PdAuIn4 (P4/mmm)

PdAuIn4 was derived from NiAuIn4 (P4/mmm) by replacing Ni by Pd.

The geometry is from r2SCAN (our DFT code, 500 eV cutoff) under symmetry constraints. Values from PBEsol (our DFT code) follow a separate relaxation.

Computing times, on virtual CPUs of a shared Intel Xeon server
Method | k-points | One run
r2SCAN (our DFT code) | 8×8×5 | 69 s on 1 CPU
PBEsol (our DFT code) | 8×8×5 | 55 s on 1 CPU
OFR2 (VASP) | 8×8×5 | not given
LAK (VASP) | 8×8×5 | not given
HSE06 (our DFT code) | 7×7×4 | 84 s on 4 CPUs
HSEsol+SOC (our DFT code) | 7×7×4 | 4.5 min on 12 CPUs
One run is the wall time to compute the 6-atom cell from scratch, at fixed geometry with those k-points, plus any analysis of its bands, orbitals and charges, which differs between methods.

The plasma energy is the unscreened one, from the bands' slopes on the Fermi surface, which was sampled on a fine grid of its own, and not on the k-mesh. It is not the plasmon's energy, which is shifted by transitions between bands. Among metals that have been measured, Drude fits to optical data mostly come within 10% of such values for simple and noble metals. They are up to about 40% lower for transition metals and their compounds, and lower still for strongly correlated ones. The mean over directions is a root mean square. Spin-orbit coupling can matter with Au: in tests on metals with 5d elements, it lowered the plasma energy by 5% typically and 17% at most. The resistivity is only the part that phonons cause in a perfect, ordered crystal, by the Boltzmann equation with harmonic phonons and no thermal expansion. In tests, half of 74 compounds measured 1.1 to 2 times r2SCAN's value, or 1.2 to 2.1 times PBEsol's, in part from their defects. A quarter measured more, carbides often several times as much, and a few about a third less than was computed. Spin-orbit coupling is left out, and can matter with Au: in tests with Ta, W, Re, Ir and Pt, leaving it out put the resistivity 4 to 36% low. The mean over directions is the inverse of the mean conductivity, and is near a polycrystal's value.

The crystal is tetragonal, P4/mmm (No. 123), with a = 4.573 Å, c = 6.501 Å. Its sites are Pd 1a (0, 0, 0); In 4i (0, 1/2, 0.242); Au 1d (1/2, 1/2, 1/2).

At 0 K, r2SCAN finds no imaginary vibration in a supercell of 108 atoms.

Property | Method and value
Formation energy (eV/atom) | r2SCAN gives −0.399, PBEsol gives −0.333
Volume per atom (Å³) | r2SCAN gives 22.66, PBEsol gives 22.30
Resistivity from phonons at 300 K (mean over directions), in μΩ cm | r2SCAN gives 6.85, PBEsol gives 6.80
Drude plasma energy (mean over directions), in eV | r2SCAN gives 7.58, PBEsol gives 7.41

It has no band gap in r2SCAN. It has none in HSE06 or HSEsol+SOC either.